Relaxed structures: LiCuO

One point defect at a time was put into LiCuO: Cu-on-Li antisite (5-fold site); O vacancy (next to 3 Cu and 1 Li); Cu vacancy (5-fold site). The perfect cell has 24 atoms. Its lattice was held, and the atoms relaxed.

LiCuO (C2/m), relaxed in PBE (VASP):
{"group": "C2/m", "cell": {"a": 6.019, "b": 5.993, "c": 8.472, "beta": 91.05}, "sites": [["Cu", "4f", 0.25, 0.25, 0.5], ["Cu", "4i", 0.0242, 0.5, 0.7422], ["Li", "4e", 0.25, 0.25, 0], ["Li", "4i", 0.0196, 0, 0.2683], ["O", "4i", 0.237, 0, 0.1212], ["O", "4i", 0.2473, 0.5, 0.3676]]}

A neutral Cu-on-Li antisite (5-fold site) in LiCuO (C2/m), 24-atom cell, relaxed in PBE (VASP):
24
Lattice="0 5.9932 0 -6.0186 0 0.0549 2.9308 -2.9966 8.4443" pbc="T T T"
Li -1.321 1.477 0.072
Li -1.321 4.517 0.072
O -4.553 0 1.029
O -1.723 2.997 1.012
Cu -0.258 2.997 2.147
Cu -3.154 0 2.237
Cu 0.051 0 2.169
Li -2.942 2.997 2.355
O -4.628 2.997 3.1
O -1.542 0 3.19
Cu 1.39 1.477 4.146
Cu 1.39 4.516 4.146
Cu -1.547 1.521 4.292
Cu -1.547 4.472 4.292
O 1.44 0 5.306
O -1.589 2.997 5.425
Li -3.264 2.997 6.218
Cu -2.966 0 6.289
Li -0.142 0 6.271
Cu 0.042 2.997 6.316
O -1.553 0 7.439
O 1.458 2.997 7.452
Li -1.377 -1.469 8.48
Li -1.377 1.469 8.48

A neutral O vacancy (next to 3 Cu and 1 Li) in LiCuO (C2/m), 24-atom cell, relaxed in PBE (VASP):
23
Lattice="0 5.9932 0 -6.0186 0 0.0549 2.9308 -2.9966 8.4443" pbc="T T T"
Li -1.485 1.482 0.13
Li -1.485 4.512 0.13
O -4.589 0 0.996
O -1.493 2.997 1.187
Cu -3.189 0 2.186
Li 0.16 0 2.279
Li -2.954 2.997 2.367
Cu -0.071 2.997 2.377
O -1.529 0 3.066
O -4.517 2.997 3.47
Cu -1.494 -1.478 4.244
Cu -1.494 1.478 4.244
Cu -4.46 -1.24 4.349
Cu -4.46 1.24 4.349
O -1.474 2.997 5.374
Cu -3.083 0 5.957
Li -3.216 2.997 6.107
Li -0.244 0 6.175
Cu 0.144 2.997 6.322
O -1.732 0 7.283
O 1.584 2.997 7.464
Li -1.729 -1.524 8.321
Li -1.729 1.524 8.321

A neutral Cu vacancy (5-fold site) in LiCuO (C2/m), 24-atom cell, spin-polarized, relaxed in PBE (VASP):
23
Lattice="0 5.9932 0 -6.0186 0 0.0549 2.9308 -2.9966 8.4443" pbc="T T T"
Li -1.147 1.29 0.209
Li -1.147 4.703 0.209
O -5.571 0 0.3
O -1.489 2.997 1.011
Li 0.207 0 2.084
Cu -0.077 2.997 2.172
Li -2.815 2.997 2.263
O -1.244 0 3.231
O -4.472 2.997 3.15
Cu -1.534 -1.462 4.275
Cu -4.522 1.525 4.308
Cu -1.534 1.462 4.275
Cu -4.522 4.468 4.308
O 1.562 0 5.325
O -1.925 2.997 5.275
Cu -0.289 2.997 6.173
Cu -2.824 0 6.292
Li 0.151 0 6.554
Li -3.287 2.997 6.811
O -1.43 0 7.458
O 0.899 2.997 7.515
Li -1.443 -1.631 8.318
Li -1.443 1.631 8.318
